Crystal record: La3AsPSe (C2/c)

This crystal was built from La3As2S (Immm) by replacing S by Se, then replacing 50% of the As by P in an ordered pattern.

We optimised the atoms and lattice with plane-wave r2SCAN in our DFT code, keeping the symmetry. For comparison we relaxed it with the hybrid HSE06 (our DFT code), PBEsol (our DFT code) and the hybrid HSEsol+SOC (our DFT code).

Computing times, on virtual CPUs of a shared AMD EPYC server
Method | k-points | One run
r2SCAN (our DFT code) | 5×4×5 | 99 s on 1 CPU
PBEsol (our DFT code) | 5×4×5 | 70 s on 1 CPU
r2SCAN+SOC (our DFT code) | 5×4×5 | 95 s on 8 CPUs
HSE06 (our DFT code) | 5×4×5 | 65 s on 8 CPUs
HSEsol+SOC (our DFT code) | 5×4×5 | 4.4 min on 16 CPUs
One run is the wall time to compute the 12-atom cell from scratch, at fixed geometry with those k-points, plus any analysis of its bands, orbitals and charges, which differs between methods.

The formation energy's elemental references include orthorhombic P. HSE06 tends to make a metal's bands too wide and its moments too large, so a GGA is often nearer to measurement. HSEsol+SOC tends to make a metal's bands too wide and its moments too large, so a GGA is often nearer to measurement. HSEsol is HSE06's screened hybrid on PBEsol in place of PBE. The density of states is a broadened average over interpolated bands, and can be 20% or more from the value at the Fermi level itself.

Monoclinic, C2/c (No. 15), with a = 7.494 Å, b = 13.014 Å, c = 7.487 Å, β = 109.5°
Se 4e (0, 0.7489, 1/4)
P 4e (0, 0.0848, 1/4)
As 4e (0, 0.4157, 1/4)
La 4d (1/4, 3/4, 0), 8f (0.256, 0.4233, 0.000)

At 0 K, r2SCAN finds no imaginary vibration at the zone centre.

Property | r2SCAN | HSE06 | PBEsol | HSEsol+SOC
Formation energy (eV/atom) | −2.042 | −2.010 | −1.768 | n/a
Volume per atom (Å³) | 28.68 | 28.35 | 27.49 | 27.65
Bulk modulus (GPa) | n/a | 74 | n/a | n/a
Density of states within 0.4 eV of E_F (states/eV per atom) | 0.34 | 0.28 | 0.34 | 0.27
Shear modulus (GPa) | n/a | 46 | n/a | n/a
Debye temperature from elasticity (K) | n/a | 303 | n/a | n/a

It has no band gap in r2SCAN, and the states at the Fermi level are mainly La d. It has none in HSE06 or HSEsol+SOC either. The machine-learned potential SevenNet-0 disagrees on the shear modulus, giving 28 GPa. PBEsol in the program GPAW has no result, as it didn't converge within the allowed steps.